Relaxed structures: HfZr3Pd2

In HfZr3Pd2, a fraction x of the Hf atoms was replaced by Ti. Every composition used one cell of 12 atoms with 2 of these sites, and the atoms and the lattice relaxed.

HfZr3Pd2 (P4mm), relaxed in PBEsol (our DFT code):
{"group": "P4mm", "cell": {"a": 3.296, "c": 10.639}, "sites": [["Hf", "1b", 0.5, 0.5, 0.0002], ["Pd", "1a", 0, 0, 0.1517], ["Pd", "1b", 0.5, 0.5, 0.6553], ["Zr", "1a", 0, 0, 0.5], ["Zr", "1a", 0, 0, 0.8149], ["Zr", "1b", 0.5, 0.5, 0.3119]]}

HfZr3Pd2 (P4mm), relaxed in r2SCAN-L (VASP):
{"group": "P4mm", "cell": {"a": 3.319, "c": 10.888}, "sites": [["Hf", "1a", 0, 0, 0.0001], ["Pd", "1a", 0, 0, 0.6557], ["Pd", "1b", 0.5, 0.5, 0.1499], ["Zr", "1a", 0, 0, 0.3122], ["Zr", "1b", 0.5, 0.5, 0.4998], ["Zr", "1b", 0.5, 0.5, 0.8162]]}

HfZr3Pd2 (P4mm), relaxed in HISS (our DFT code):
{"group": "P4mm", "cell": {"a": 3.298, "c": 10.991}, "sites": [["Hf", "1a", 0, 0, 0.9994], ["Pd", "1a", 0, 0, 0.6553], ["Pd", "1b", 0.5, 0.5, 0.1521], ["Zr", "1a", 0, 0, 0.3125], ["Zr", "1b", 0.5, 0.5, 0.4991], ["Zr", "1b", 0.5, 0.5, 0.8155]]}

HfZr3Pd2 (P4mm), relaxed in HSE06 (our DFT code):
{"group": "P4mm", "cell": {"a": 3.306, "c": 10.91}, "sites": [["Hf", "1a", 0, 0, 0.9997], ["Pd", "1a", 0, 0, 0.6549], ["Pd", "1b", 0.5, 0.5, 0.1523], ["Zr", "1a", 0, 0, 0.3126], ["Zr", "1b", 0.5, 0.5, 0.4993], ["Zr", "1b", 0.5, 0.5, 0.8152]]}

HfTiZr6Pd4 (I4mm), relaxed in PBEsol (our DFT code):
{"group": "I4mm", "cell": {"a": 4.629, "c": 21.151}, "sites": [["Hf", "2a", 0, 0, 0.5013], ["Pd", "2a", 0, 0, 0.33], ["Pd", "2a", 0, 0, 0.829], ["Pd", "4b", 0, 0.5, 0.0729], ["Ti", "2a", 0, 0, 0.9985], ["Zr", "2a", 0, 0, 0.1537], ["Zr", "2a", 0, 0, 0.6552], ["Zr", "4b", 0, 0.5, 0.2501], ["Zr", "4b", 0, 0.5, 0.41]]}

HfTiZr6Pd4 (I4mm), relaxed in r2SCAN-L (VASP):
{"group": "I4mm", "cell": {"a": 4.661, "c": 21.66}, "sites": [["Hf", "2a", 0, 0, 0.5016], ["Pd", "2a", 0, 0, 0.3301], ["Pd", "2a", 0, 0, 0.8291], ["Pd", "4b", 0, 0.5, 0.0724], ["Ti", "2a", 0, 0, 0.9983], ["Zr", "2a", 0, 0, 0.1538], ["Zr", "2a", 0, 0, 0.6553], ["Zr", "4b", 0, 0.5, 0.2499], ["Zr", "4b", 0, 0.5, 0.4105]]}

HfTiZr6Pd4 (I4mm), relaxed in HISS (our DFT code):
{"group": "I4mm", "cell": {"a": 4.625, "c": 21.867}, "sites": [["Hf", "2a", 0, 0, 0.5014], ["Pd", "2a", 0, 0, 0.331], ["Pd", "2a", 0, 0, 0.8282], ["Pd", "4b", 0, 0.5, 0.0734], ["Ti", "2a", 0, 0, 0.9975], ["Zr", "2a", 0, 0, 0.1536], ["Zr", "2a", 0, 0, 0.6556], ["Zr", "4b", 0, 0.5, 0.2495], ["Zr", "4b", 0, 0.5, 0.4104]]}

HfTiZr6Pd4 (I4mm), relaxed in HSE06 (our DFT code):
{"group": "I4mm", "cell": {"a": 4.639, "c": 21.692}, "sites": [["Hf", "2a", 0, 0, 0.5015], ["Pd", "2a", 0, 0, 0.3302], ["Pd", "2a", 0, 0, 0.8285], ["Pd", "4b", 0, 0.5, 0.0734], ["Ti", "2a", 0, 0, 0.9977], ["Zr", "2a", 0, 0, 0.1539], ["Zr", "2a", 0, 0, 0.6556], ["Zr", "4b", 0, 0.5, 0.2497], ["Zr", "4b", 0, 0.5, 0.4102]]}

TiZr3Pd2 (P4mm), relaxed in r2SCAN (our DFT code):
{"group": "P4mm", "cell": {"a": 3.265, "c": 10.703}, "sites": [["Pd", "1a", 0, 0, 0.6632], ["Pd", "1b", 0.5, 0.5, 0.1382], ["Ti", "1a", 0, 0, 0.0004], ["Zr", "1a", 0, 0, 0.3053], ["Zr", "1b", 0.5, 0.5, 0.5006], ["Zr", "1b", 0.5, 0.5, 0.8262]]}

TiZr3Pd2 (P4mm), relaxed in PBEsol (our DFT code):
{"group": "P4mm", "cell": {"a": 3.245, "c": 10.518}, "sites": [["Pd", "1a", 0, 0, 0.6632], ["Pd", "1b", 0.5, 0.5, 0.1384], ["Ti", "1a", 0, 0, 0.0002], ["Zr", "1a", 0, 0, 0.3054], ["Zr", "1b", 0.5, 0.5, 0.5006], ["Zr", "1b", 0.5, 0.5, 0.826]]}

TiZr3Pd2 (P4mm), relaxed in r2SCAN-L (VASP):
{"group": "P4mm", "cell": {"a": 3.27, "c": 10.762}, "sites": [["Pd", "1a", 0, 0, 0.6631], ["Pd", "1b", 0.5, 0.5, 0.1381], ["Ti", "1a", 0, 0, 0.0002], ["Zr", "1a", 0, 0, 0.3057], ["Zr", "1b", 0.5, 0.5, 0.4999], ["Zr", "1b", 0.5, 0.5, 0.8268]]}

TiZr3Pd2 (P4mm), relaxed in HISS (our DFT code):
{"group": "P4mm", "cell": {"a": 3.239, "c": 10.874}, "sites": [["Pd", "1a", 0, 0, 0.6636], ["Pd", "1b", 0.5, 0.5, 0.1394], ["Ti", "1a", 0, 0, 0.9994], ["Zr", "1a", 0, 0, 0.3054], ["Zr", "1b", 0.5, 0.5, 0.4991], ["Zr", "1b", 0.5, 0.5, 0.8271]]}
